Computed properties of KNa2AuO2 (I4mm)

KNa2AuO2 was built from KNa2CuO2 (I4mm) by replacing Cu by Au.

How was it computed?
The geometry is from PBEsol (VASP, 520 eV cutoff) under symmetry constraints. Single-point runs followed with G0W0@PBE (VASP). Values from the machine-learned potential MACE-MPA-0 follow a separate relaxation.

Computing times, on virtual CPUs of a shared Intel Xeon (Granite Rapids) server
Method | k-points | One run
PBEsol (VASP) | 6×6×6 | not given
r2SCAN (our DFT code) | 6×6×6 | 23 s on 1 CPU
HSE06 (our DFT code) | 3×3×3 | 37 s on 1 CPU
G0W0@PBE (VASP) | 3×3×3 | not given
MACE-MPA-0 | n/a | 1.3 s on 1 CPU
One run is the wall time to compute the 6-atom cell from scratch, at fixed geometry with those k-points, plus any analysis of its bands, orbitals and charges, which differs between methods.

The G0W0@PBE k-mesh misses a band edge, which was reached by a step of 0.68 eV along the PBEsol bands. A review of the runs doubts the band gap from HSE06 (our DFT code) and G0W0@PBE (VASP), as the step to a band edge, which was taken from another method's bands, may not hold here.

Where are the atoms?
The crystal is tetragonal (I4mm). Its primitive cell in JSON:
{"lattice_angstrom": [[0.0, -4.4352, 0.0], [-4.4352, 0.0, 0.0], [2.2176, -2.2176, -5.5495]], "species": ["O", "O", "Na", "Na", "K", "Au"], "fractional": [[0.1747, 0.8253, 0.6506], [0.8145, 0.1855, 0.371], [0.7726, 0.7274, 0.4548], [0.2726, 0.2274, 0.4548], [0.5758, 0.4242, 0.8483], [0.9947, 0.0053, 0.0107]]}

What does the calculation predict?
Property | Method and value
Band gap (eV) | PBEsol gives 2.01, G0W0@PBE gives 3.73
Formation energy (eV/atom) | PBEsol gives −1.090, MACE-MPA-0 gives −1.155
Volume per atom (Å³) | PBEsol gives 18.19, MACE-MPA-0 gives 18.85
Mean static permittivity | PBEsol gives 8.4
Long-wavelength refractive index | PBEsol gives 1.84

In PBEsol the gap is indirect; the valence edge is mainly O p and Au d.

What is known of its stability?
At 0 K, PBEsol finds almost no stiffness against one strain.